Computed properties of SrMgBiF (P4/nmm)

This crystal was modelled from SrZnBiF (P4/nmm) by replacing Zn by Mg.

Method
The geometry is from PBEsol (420 eV cutoff) under symmetry constraints. Values from the hybrid HSE06, the machine-learned potential SevenNet-0 and r2SCAN follow a separate relaxation.

Computing times, on virtual CPUs of a shared Intel Xeon server
Method | k-points | One run
PBEsol | 8×8×4 | 2 min on 1 CPU
r2SCAN | 8×8×4 | 3.7 min on 1 CPU
HSE06 | 8×8×4 | 4.2 min on 6 CPUs
SevenNet-0 | n/a | under 1 s on 1 CPU
One run is the wall time to compute the 8-atom cell from scratch, at fixed geometry with those k-points, plus any analysis of its bands, orbitals and charges, which differs between methods.

Spin-orbit coupling is left out of the properties listed below, though the crystal holds Bi.

Structure
The crystal is tetragonal (P4/nmm). Its primitive cell in extended XYZ format, in Å:
8
Lattice="0 3.1725 -3.1725 0 3.1725 3.1725 9.4711 0 0" pbc="T T T"
F 4.736 0 0
F 4.736 3.172 0
Mg 0 0 0
Mg 0 3.172 0
Sr 3.56 1.586 -1.586
Sr 5.911 1.586 1.586
Bi 7.6 1.586 -1.586
Bi 1.871 1.586 1.586

Sr has 4 F at 2.53 Å.

Properties
Property | Method and value
Band gap (eV) | PBEsol gives 0.84, HSE06 gives 1.35, r2SCAN gives 1.27
Formation energy (eV/atom) | PBEsol gives −1.850, HSE06 gives −1.958, SevenNet-0 gives −1.771, r2SCAN gives −2.043
Volume per atom (Å³) | PBEsol gives 23.83, HSE06 gives 24.53, SevenNet-0 gives 25.13, r2SCAN gives 24.40
Bulk modulus (GPa) | PBEsol gives 42, SevenNet-0 gives 43, r2SCAN gives 43
Harmonic-mean electron mass (m_e) | PBEsol gives 0.250, HSE06 gives 0.250, r2SCAN gives 0.266
Shear modulus (GPa) | PBEsol gives 24, SevenNet-0 gives 16, r2SCAN gives 25
Debye temperature from elasticity (K) | PBEsol gives 234, SevenNet-0 gives 192, r2SCAN gives 239

In PBEsol the gap is nearly direct; the valence edge is mainly Bi p.

Stability
At 0 K, PBEsol finds no imaginary vibration at the zone centre.